Relaxed structures: MoAg

In MoAg, every Ag atom was replaced by Co or Ru. Each began in the structure of MoAg, and the atoms and the lattice relaxed within its symmetry.

MoAg (R-3m), unstable to distortion according to a learned potential, relaxed in N12 (VASP):
{"group": "R-3m", "cell": {"a": 2.743, "c": 14.85}, "sites": [["Ag", "3a", 0, 0, 0], ["Mo", "3b", 0, 0, 0.5]]}

MoAg (R-3m), unstable to distortion according to a learned potential, relaxed in LDA (GPAW):
{"group": "R-3m", "cell": {"a": 2.715, "c": 14.475}, "sites": [["Ag", "3a", 0, 0, 0], ["Mo", "3b", 0, 0, 0.5]]}

MoAg (R-3m), unstable to distortion according to a learned potential, relaxed in rSCAN (VASP):
{"group": "R-3m", "cell": {"a": 2.751, "c": 14.872}, "sites": [["Ag", "3a", 0, 0, 0], ["Mo", "3b", 0, 0, 0.5]]}

MoAg (R-3m), unstable to distortion according to a learned potential, relaxed in WC (SIESTA):
{"group": "R-3m", "cell": {"a": 2.748, "c": 14.678}, "sites": [["Ag", "3a", 0, 0, 0], ["Mo", "3b", 0, 0, 0.5]]}

MoCo (R-3m), spin-polarized, not the ground state, relaxed in r2SCAN (VASP):
{"group": "R-3m", "cell": {"a": 2.664, "c": 13.252}, "sites": [["Co", "3a", 0, 0, 0], ["Mo", "3b", 0, 0, 0.5]]}

MoCo (R-3m), spin-polarized, not the ground state, relaxed in N12 (VASP):
{"group": "R-3m", "cell": {"a": 2.653, "c": 12.729}, "sites": [["Co", "3a", 0, 0, 0], ["Mo", "3b", 0, 0, 0.5]]}

MoCo (R-3m), spin-polarized, not the ground state, relaxed in LDA (GPAW):
{"group": "R-3m", "cell": {"a": 2.615, "c": 12.646}, "sites": [["Co", "3a", 0, 0, 0], ["Mo", "3b", 0, 0, 0.5]]}

MoCo (R-3m), spin-polarized, not the ground state, relaxed in rSCAN (VASP):
{"group": "R-3m", "cell": {"a": 2.66, "c": 13.223}, "sites": [["Co", "3a", 0, 0, 0], ["Mo", "3b", 0, 0, 0.5]]}

MoCo (R-3m), spin-polarized, not the ground state, relaxed in WC (SIESTA):
{"group": "R-3m", "cell": {"a": 2.652, "c": 12.773}, "sites": [["Co", "3a", 0, 0, 0], ["Mo", "3b", 0, 0, 0.5]]}

MoRu (R-3m), relaxed in r2SCAN (VASP):
{"group": "R-3m", "cell": {"a": 2.746, "c": 13.453}, "sites": [["Mo", "3b", 0, 0, 0.5], ["Ru", "3a", 0, 0, 0]]}

MoRu (R-3m), relaxed in N12 (VASP):
{"group": "R-3m", "cell": {"a": 2.736, "c": 13.404}, "sites": [["Mo", "3b", 0, 0, 0.5], ["Ru", "3a", 0, 0, 0]]}

MoRu (R-3m), relaxed in LDA (GPAW):
{"group": "R-3m", "cell": {"a": 2.707, "c": 13.277}, "sites": [["Mo", "3b", 0, 0, 0.5], ["Ru", "3a", 0, 0, 0]]}

MoRu (R-3m), relaxed in rSCAN (VASP):
{"group": "R-3m", "cell": {"a": 2.743, "c": 13.447}, "sites": [["Mo", "3b", 0, 0, 0.5], ["Ru", "3a", 0, 0, 0]]}

MoRu (R-3m), relaxed in WC (SIESTA):
{"group": "R-3m", "cell": {"a": 2.738, "c": 13.408}, "sites": [["Mo", "3b", 0, 0, 0.5], ["Ru", "3a", 0, 0, 0]]}

MoRu (R-3m), held on the lattice of MoAg, relaxed in r2SCAN (VASP):
{"group": "R-3m", "cell": {"a": 2.754, "c": 14.867}, "sites": [["Mo", "3b", 0, 0, 0.5], ["Ru", "3a", 0, 0, 0]]}

MoRu (R-3m), held on the lattice of MoAg, relaxed in PBEsol (VASP):
{"group": "R-3m", "cell": {"a": 2.738, "c": 14.64}, "sites": [["Mo", "3b", 0, 0, 0.5], ["Ru", "3a", 0, 0, 0]]}

MoRu (R-3m), held on the lattice of MoAg, relaxed in N12 (VASP):
{"group": "R-3m", "cell": {"a": 2.743, "c": 14.85}, "sites": [["Mo", "3b", 0, 0, 0.5], ["Ru", "3a", 0, 0, 0]]}

MoRu (R-3m), held on the lattice of MoAg, relaxed in LDA (GPAW):
{"group": "R-3m", "cell": {"a": 2.715, "c": 14.477}, "sites": [["Mo", "3b", 0, 0, 0.5], ["Ru", "3a", 0, 0, 0]]}

MoRu (R-3m), held on the lattice of MoAg, relaxed in rSCAN (VASP):
{"group": "R-3m", "cell": {"a": 2.751, "c": 14.872}, "sites": [["Mo", "3b", 0, 0, 0.5], ["Ru", "3a", 0, 0, 0]]}

MoRu (R-3m), held on the lattice of MoAg, relaxed in WC (SIESTA):
{"group": "R-3m", "cell": {"a": 2.748, "c": 14.681}, "sites": [["Mo", "3b", 0, 0, 0.5], ["Ru", "3a", 0, 0, 0]]}
